Relaxed structures: PdSe2

In PdSe2, every Se atom was replaced by S or Te. Each began in the structure of PdSe2, and the atoms and the lattice relaxed within its symmetry.

PdSe2 (Pa-3), relaxed in optB88-vdW (VASP):
{"group": "Pa-3", "cell": {"a": 6.278}, "sites": [["Pd", "4a", 0, 0, 0], ["Se", "8c", 0.1132, 0.6132, 0.8868]]}

PdSe2 (Pa-3), relaxed in revTPSS (VASP):
{"group": "Pa-3", "cell": {"a": 6.192}, "sites": [["Pd", "4a", 0, 0, 0], ["Se", "8c", 0.1139, 0.6139, 0.8861]]}

PdS2 (Pa-3), unstable to distortion according to a learned potential, relaxed in optB88-vdW (VASP):
{"group": "Pa-3", "cell": {"a": 5.963}, "sites": [["Pd", "4a", 0, 0, 0], ["S", "8c", 0.0998, 0.5998, 0.9002]]}

PdS2 (Pa-3), unstable to distortion according to a learned potential, relaxed in revTPSS (VASP):
{"group": "Pa-3", "cell": {"a": 5.905}, "sites": [["Pd", "4a", 0, 0, 0], ["S", "8c", 0.1004, 0.6004, 0.8996]]}

PdTe2 (Pa-3), relaxed in optB88-vdW (VASP):
{"group": "Pa-3", "cell": {"a": 6.704}, "sites": [["Pd", "4a", 0, 0, 0], ["Te", "8c", 0.1293, 0.6293, 0.8707]]}

PdTe2 (Pa-3), relaxed in revTPSS (VASP):
{"group": "Pa-3", "cell": {"a": 6.586}, "sites": [["Pd", "4a", 0, 0, 0], ["Te", "8c", 0.1323, 0.6323, 0.8677]]}

PdS2 (Pa-3), held on the lattice of PdSe2, relaxed in optB88-vdW (VASP):
{"group": "Pa-3", "cell": {"a": 6.278}, "sites": [["Pd", "4a", 0, 0, 0], ["S", "8c", 0.0954, 0.5954, 0.9046]]}

PdS2 (Pa-3), held on the lattice of PdSe2, relaxed in revTPSS (VASP):
{"group": "Pa-3", "cell": {"a": 6.192}, "sites": [["Pd", "4a", 0, 0, 0], ["S", "8c", 0.0964, 0.5964, 0.9036]]}
